Relaxed structures: Mg3Zn2S5

One point defect at a time was put into Mg3Zn2S5: S vacancy (next to 5 Mg and 1 Zn); S vacancy (next to 4 Mg and 2 Zn); Mg vacancy (site 2 of 2). The perfect cell has 50 atoms. Its lattice was held, and the atoms relaxed.

A neutral S vacancy (next to 5 Mg and 1 Zn) in Mg3Zn2S5 (I4/mmm), 50-atom cell, relaxed in PBEsol:
{"group": "I4", "cell": {"a": 8.095, "c": 25.585}, "sites": [["Mg", "2a", 0, 0, 0.4011], ["Mg", "2a", 0, 0, 0.5986], ["Mg", "2a", 0, 0, 0.7932], ["Mg", "8c", 0.0998, 0.2997, 0.2989], ["Mg", "8c", 0.0999, 0.2998, 0.0999], ["Mg", "8c", 0.1022, 0.3137, 0.9017], ["S", "2a", 0, 0, 0.0985], ["S", "2a", 0, 0, 0.3002], ["S", "2a", 0, 0, 0.4996], ["S", "2a", 0, 0, 0.6977], ["S", "8c", 0.0974, 0.2956, 0.8015], ["S", "8c", 0.099, 0.2995, 0.2002], ["S", "8c", 0.1, 0.3004, 0.6005], ["S", "8c", 0.1015, 0.303, 0.9994], ["S", "8c", 0.1102, 0.3006, 0.4003], ["Zn", "2a", 0, 0, 0.0002], ["Zn", "2a", 0, 0, 0.1992], ["Zn", "8c", 0.1004, 0.3009, 0.6984], ["Zn", "8c", 0.1014, 0.3001, 0.5017]]}

A neutral S vacancy (next to 4 Mg and 2 Zn) in Mg3Zn2S5 (I4/mmm), 50-atom cell, relaxed in PBEsol:
{"group": "I4/m", "cell": {"a": 8.095, "c": 25.585}, "sites": [["Mg", "2b", 0, 0, 0.5], ["Mg", "4e", 0, 0, 0.3017], ["Mg", "8h", 0.1024, 0.3146, 0], ["Mg", "16i", 0.1001, 0.3006, 0.1988], ["S", "4e", 0, 0, 0.1996], ["S", "4e", 0, 0, 0.4013], ["S", "8h", 0.1101, 0.3007, 0.5], ["S", "16i", 0.0973, 0.2966, 0.0979], ["S", "16i", 0.1001, 0.3001, 0.3013], ["Zn", "4e", 0, 0, 0.1035], ["Zn", "16i", 0.1045, 0.2991, 0.4]]}

A neutral S vacancy (next to 4 Mg and 2 Zn) in Mg3Zn2S5 (I4/mmm), 50-atom cell, relaxed in r2SCAN:
{"group": "I4/m", "cell": {"a": 8.141, "c": 25.745}, "sites": [["Mg", "2b", 0, 0, 0.5], ["Mg", "4e", 0, 0, 0.3015], ["Mg", "8h", 0.1029, 0.3152, 0], ["Mg", "16i", 0.1, 0.3004, 0.1987], ["S", "4e", 0, 0, 0.1991], ["S", "4e", 0, 0, 0.4012], ["S", "8h", 0.1103, 0.3009, 0.5], ["S", "16i", 0.0983, 0.2982, 0.0979], ["S", "16i", 0.1001, 0.3, 0.301], ["Zn", "4e", 0, 0, 0.1018], ["Zn", "16i", 0.1042, 0.2992, 0.3998]]}

A neutral Mg vacancy (site 2 of 2) in Mg3Zn2S5 (I4/mmm), 50-atom cell, relaxed in PBEsol:
{"group": "I4", "cell": {"a": 8.095, "c": 25.585}, "sites": [["Mg", "2a", 0, 0, 0.7993], ["Mg", "2a", 0, 0, 0.9984], ["Mg", "8c", 0.0991, 0.2979, 0.5018], ["Mg", "8c", 0.1, 0.2997, 0.3004], ["Mg", "8c", 0.1047, 0.3033, 0.1013], ["S", "2a", 0, 0, 0.098], ["S", "2a", 0, 0, 0.3109], ["S", "2a", 0, 0, 0.4901], ["S", "2a", 0, 0, 0.702], ["S", "2a", 0, 0, 0.8986], ["S", "8c", 0.0953, 0.2899, 0.2017], ["S", "8c", 0.0999, 0.3009, 0.797], ["S", "8c", 0.1017, 0.3008, 0.9988], ["S", "8c", 0.1025, 0.3066, 0.6033], ["S", "8c", 0.1111, 0.3149, 0.3996], ["Zn", "2a", 0, 0, 0.1919], ["Zn", "2a", 0, 0, 0.4006], ["Zn", "8c", 0.1025, 0.2977, 0.9006], ["Zn", "8c", 0.1033, 0.2892, 0.6978]]}

A neutral Mg vacancy (site 2 of 2) in Mg3Zn2S5 (I4/mmm), 50-atom cell, relaxed in r2SCAN:
{"group": "I4", "cell": {"a": 8.141, "c": 25.745}, "sites": [["Mg", "2a", 0, 0, 0.7999], ["Mg", "2a", 0, 0, 0.9988], ["Mg", "8c", 0.0989, 0.2976, 0.5014], ["Mg", "8c", 0.1, 0.2999, 0.3004], ["Mg", "8c", 0.106, 0.3036, 0.1013], ["S", "2a", 0, 0, 0.0985], ["S", "2a", 0, 0, 0.3099], ["S", "2a", 0, 0, 0.4904], ["S", "2a", 0, 0, 0.7029], ["S", "2a", 0, 0, 0.8991], ["S", "8c", 0.0989, 0.2911, 0.2017], ["S", "8c", 0.1003, 0.3012, 0.7981], ["S", "8c", 0.1016, 0.3006, 0.999], ["S", "8c", 0.103, 0.3083, 0.6027], ["S", "8c", 0.1097, 0.3125, 0.3997], ["Zn", "2a", 0, 0, 0.192], ["Zn", "2a", 0, 0, 0.4003], ["Zn", "8c", 0.1012, 0.2983, 0.9005], ["Zn", "8c", 0.1028, 0.2871, 0.697]]}
